Ti8GaC4 (I4/m)

The starting structure is a calculated one from the Alexandria database (agm006043882).

The geometry is from r2SCAN (our DFT code, 500 eV cutoff) under symmetry constraints. Single-point runs followed with PBEsol+SOC (GPAW). Values from PBEsol (our DFT code) and the machine-learned potential MACE-MPA-0 follow a separate relaxation.

Computing times, on virtual CPUs of a shared AMD EPYC server
Method | k-points | One run
r2SCAN (our DFT code) | 10×10×10 | 78 s on 2 CPUs
r2SCAN (VASP) | 10×10×10 | not given
PBEsol (our DFT code) | 10×10×10 | 56 s on 2 CPUs
PBEsol+SOC (GPAW) | 10×10×10 | not given
MS0 (VASP) | 10×10×10 | not given
r2SCAN (our DFT code, second run) | 10×10×10 | 63 s on 2 CPUs
HSE06 (our DFT code) | 10×10×10 | 72 s on 16 CPUs
HSEsol (our DFT code) | 10×10×10 | 65 s on 16 CPUs
MACE-MPA-0 | n/a | under 1 s on 1 CPU
One run is the wall time to compute the 13-atom cell from scratch, at fixed geometry with those k-points, plus any analysis of its bands, orbitals and charges, which differs between methods.

The formation energy's elemental references include diamond-cubic C. The density of states is a broadened average over interpolated bands, and can be 20% or more from the value at the Fermi level itself. The k-mesh alone can make changes of about 3% in the density of states, so its trend here is hardly resolved.

Tetragonal, I4/m (No. 87), with a = 10.552 Å, c = 3.111 Å
C 8h (0.1546, 0.3225, 0)
Ti 8h (0.3425, 0.0423, 0), 8h (0.3529, 0.3128, 0)
Ga 2a (0, 0, 0)

Property | Method and value
Formation energy (eV/atom) | r2SCAN gives −0.804, PBEsol gives −0.741, MACE-MPA-0 gives −0.697
Bulk modulus (GPa) | PBEsol gives 153
Density of states within 0.4 eV of E_F (states/eV per atom) | r2SCAN gives 0.55, PBEsol gives 0.61, PBEsol+SOC gives 0.62
Shear modulus (GPa) | PBEsol gives 69

The hybrid HSEsol in our DFT code disagrees on the density of states within 0.4 eV of E_F, giving 0.39 states/eV per atom. The hybrid HSE06 in our DFT code disagrees on the density of states within 0.4 eV of E_F, giving 0.39 states/eV per atom.

At 0 K, PBEsol finds no imaginary vibration at the zone centre, though MACE-MPA-0 finds it unstable against strain.